Tetragonal NaRhGe3 from first principles

This crystal was modelled from LaRhGe3 (I4mm) by replacing La by Na.

The geometry is from PBEsol (GPAW, 550 eV cutoff) under symmetry constraints. Values from the machine-learned potential PET-OMat-S follow a separate relaxation.

Computing times, on virtual CPUs of a shared server
Method | k-points | One run
PBEsol (GPAW) | 9×9×9 | 2.7 min on 2 CPUs
LAK (VASP) | 9×9×9 | not given
PET-OMat-S | n/a | under 1 s on 1 CPU
One run is the wall time to compute the 5-atom cell from scratch, at fixed geometry with those k-points, plus any analysis of its bands, orbitals and charges, which differs between methods.

The plasma energy is the unscreened one, from the bands' slopes on the Fermi surface, which was sampled on a fine grid of its own, and not on the k-mesh. It is not the plasmon's energy, which is shifted by transitions between bands. Among metals that have been measured, Drude fits to optical data mostly come within 10% of such values for simple and noble metals. They are up to about 40% lower for transition metals and their compounds, and lower still for strongly correlated ones. The mean over directions is a root mean square. The product ρλ of resistivity and mean free path follows from the Fermi surface alone, which was sampled on a fine grid of its own, and not on the k-mesh. It assumes one mean free path λ for all electrons, and gives neither ρ nor λ by itself. The smaller it is, the less resistivity a thin film's or wire's surfaces add. As a guide to real films it is rough: among metals that have been measured, fits to resistivity against thickness match it for some, and are larger for most, at times tenfold. The mean over directions is a harmonic one, and can be far from the value in any one direction: here the values in the basal plane and along c differ by a factor of up to 1.6.

The crystal is tetragonal (I4mm). Its primitive cell in JSON:
{"lattice_angstrom": [[0.0, -4.3039, 0.0], [-4.3039, 0.0, 0.0], [2.152, -2.152, -5.1522]], "species": ["Ge", "Ge", "Ge", "Rh", "Na"], "fractional": [[0.3405, 0.1595, 0.3189], [0.8405, 0.6595, 0.3189], [0.996, 0.004, 0.008], [0.2285, 0.7715, 0.543], [0.5962, 0.4038, 0.8076]]}

Property | PBEsol | PET-OMat-S
Formation energy (eV/atom) | −0.232 | −0.228
Volume per atom (Å³) | 19.09 | 19.86
Drude plasma energy (mean over directions), in eV | 5.77 | n/a
Resistivity times mean free path, ρλ (mean over directions), in 10⁻¹⁶ Ω m² | 11.2 | n/a

It has no band gap in PBEsol, and the states at the Fermi level are mainly Rh d and Ge p.

At 0 K, PET-OMat-S finds no imaginary vibration in a supercell of 40 atoms.